Relaxed structures: InGa2P3

In InGa2P3, one Ga atom in 8 (site 1 of 2) was replaced by Zn, Cd or Sn. All runs used one cell of 24 atoms, in which the atoms and the lattice relaxed.

Zn substituting for Ga (site 1 of 2) in InGa2P3 (P3m1), 1 in 8, relaxed in r2SCAN (VASP):
{"group": "P3m1", "cell": {"a": 7.883, "c": 9.77}, "sites": [["Ga", "1b", "1/3", "2/3", 0.3434], ["Ga", "3d", 0.0045, 0.5022, 0.6619], ["Ga", "3d", 0.3303, 0.1651, 0.3409], ["In", "1c", "2/3", "1/3", 0.9935], ["In", "3d", 0.1674, 0.3349, 0.9932], ["P", "1a", 0, 0, 0.4179], ["P", "1b", "1/3", "2/3", 0.1027], ["P", "1c", "2/3", "1/3", 0.7346], ["P", "3d", 0.1658, 0.3317, 0.736], ["P", "3d", 0.3336, 0.1668, 0.0993], ["P", "3d", 0.5004, 0.0007, 0.4185], ["Zn", "1a", 0, 0, 0.6588]]}

Zn substituting for Ga (site 1 of 2) in InGa2P3 (P3m1), 1 in 8, relaxed in PBEsol (VASP):
{"group": "P3m1", "cell": {"a": 7.858, "c": 9.739}, "sites": [["Ga", "1b", "1/3", "2/3", 0.3435], ["Ga", "3d", 0.0047, 0.5023, 0.6621], ["Ga", "3d", 0.3301, 0.165, 0.341], ["In", "1c", "2/3", "1/3", 0.993], ["In", "3d", 0.1675, 0.3349, 0.9928], ["P", "1a", 0, 0, 0.4189], ["P", "1b", "1/3", "2/3", 0.1026], ["P", "1c", "2/3", "1/3", 0.7343], ["P", "3d", 0.1653, 0.3307, 0.7356], ["P", "3d", 0.3336, 0.1668, 0.0993], ["P", "3d", 0.5004, 0.0008, 0.4185], ["Zn", "1a", 0, 0, 0.6596]]}

Cd substituting for Ga (site 1 of 2) in InGa2P3 (P3m1), 1 in 8, relaxed in r2SCAN (VASP):
{"group": "P3m1", "cell": {"a": 7.944, "c": 9.822}, "sites": [["Cd", "1a", 0, 0, 0.6584], ["Ga", "1b", "1/3", "2/3", 0.3459], ["Ga", "3d", 0.003, 0.5015, 0.6607], ["Ga", "3d", 0.3331, 0.1665, 0.3371], ["In", "1c", "2/3", "1/3", 0.991], ["In", "3d", 0.1686, 0.3372, 0.9989], ["P", "1a", 0, 0, 0.4024], ["P", "1b", "1/3", "2/3", 0.1074], ["P", "1c", "2/3", "1/3", 0.7333], ["P", "3d", 0.1741, 0.3481, 0.7427], ["P", "3d", 0.3365, 0.1682, 0.0963], ["P", "3d", 0.5005, 0.001, 0.4182]]}

Cd substituting for Ga (site 1 of 2) in InGa2P3 (P3m1), 1 in 8, relaxed in PBEsol (VASP):
{"group": "P3m1", "cell": {"a": 7.913, "c": 9.786}, "sites": [["Cd", "1a", 0, 0, 0.6586], ["Ga", "1b", "1/3", "2/3", 0.3464], ["Ga", "3d", 0.0031, 0.5016, 0.661], ["Ga", "3d", 0.3331, 0.1666, 0.3373], ["In", "1c", "2/3", "1/3", 0.9904], ["In", "3d", 0.1686, 0.3373, 0.9984], ["P", "1a", 0, 0, 0.4033], ["P", "1b", "1/3", "2/3", 0.1075], ["P", "1c", "2/3", "1/3", 0.733], ["P", "3d", 0.1733, 0.3467, 0.7423], ["P", "3d", 0.3364, 0.1682, 0.0963], ["P", "3d", 0.5006, 0.0011, 0.4183]]}

Sn substituting for Ga (site 1 of 2) in InGa2P3 (P3m1), 1 in 8, relaxed in r2SCAN (VASP):
{"group": "P3m1", "cell": {"a": 8.024, "c": 9.755}, "sites": [["Ga", "1b", "1/3", "2/3", 0.3441], ["Ga", "3d", 0.3378, 0.1689, 0.3386], ["Ga", "3d", 0.5022, 0.0043, 0.6574], ["In", "1c", "2/3", "1/3", 0.9964], ["In", "3d", 0.1678, 0.3357, 0.0036], ["P", "1a", 0, 0, 0.4039], ["P", "1b", "1/3", "2/3", 0.1029], ["P", "1c", "2/3", "1/3", 0.735], ["P", "3d", 0.1759, 0.3519, 0.7404], ["P", "3d", 0.3349, 0.1674, 0.0964], ["P", "3d", 0.5001, 0.0001, 0.4152], ["Sn", "1a", 0, 0, 0.6628]]}

Sn substituting for Ga (site 1 of 2) in InGa2P3 (P3m1), 1 in 8, relaxed in PBEsol (VASP):
{"group": "P3m1", "cell": {"a": 7.995, "c": 9.722}, "sites": [["Ga", "1b", "1/3", "2/3", 0.3445], ["Ga", "3d", 0.3379, 0.1689, 0.3388], ["Ga", "3d", 0.5023, 0.0045, 0.6573], ["In", "1c", "2/3", "1/3", 0.9961], ["In", "3d", 0.1678, 0.3356, 0.0035], ["P", "1a", 0, 0, 0.4032], ["P", "1b", "1/3", "2/3", 0.1031], ["P", "1c", "2/3", "1/3", 0.7351], ["P", "3d", 0.1763, 0.3526, 0.7407], ["P", "3d", 0.3349, 0.1675, 0.0964], ["P", "3d", 0.5, 0.0001, 0.415], ["Sn", "1a", 0, 0, 0.6629]]}
